Relaxed structures: Si3N4

Biaxial strain was applied to Si3N4 in the (0001) plane. Positive strain is tensile. The atoms and the rest of the lattice relaxed, so that the only stress is the imposed one.

Si3N4 (P31c), -2% biaxial strain in the (0001) plane, relaxed in PBE (VASP):
{"group": "P31c", "cell": {"a": 7.657, "c": 5.725}, "sites": [["N", "2a", 0, 0, 0.4892], ["N", "2b", "1/3", "2/3", 0.6385], ["N", "6c", 0.0003, 0.6829, 0.2363], ["N", "6c", 0.0457, 0.3901, 0.9681], ["Si", "6c", 0.0803, 0.5091, 0.697], ["Si", "6c", 0.0838, 0.8296, 0.9881]]}

Si3N4 (P31c), -3% biaxial strain in the (0001) plane, relaxed in PBE (VASP):
{"group": "P31c", "cell": {"a": 7.579, "c": 5.762}, "sites": [["N", "2a", 0, 0, 0.4894], ["N", "2b", "1/3", "2/3", 0.6372], ["N", "6c", 0.0027, 0.6838, 0.2371], ["N", "6c", 0.046, 0.3903, 0.9676], ["Si", "6c", 0.0792, 0.5074, 0.6973], ["Si", "6c", 0.0824, 0.8278, 0.9879]]}

Si3N4 (P31c), -3% biaxial strain in the (0001) plane, other dimensions held, relaxed in PBE (VASP):
{"group": "P31c", "cell": {"a": 7.579, "c": 5.657}, "sites": [["N", "2a", 0, 0, 0.4915], ["N", "2b", "1/3", "2/3", 0.6325], ["N", "6c", 0.0034, 0.6832, 0.239], ["N", "6c", 0.046, 0.3896, 0.9669], ["Si", "6c", 0.0802, 0.5087, 0.6955], ["Si", "6c", 0.0832, 0.8289, 0.9894]]}
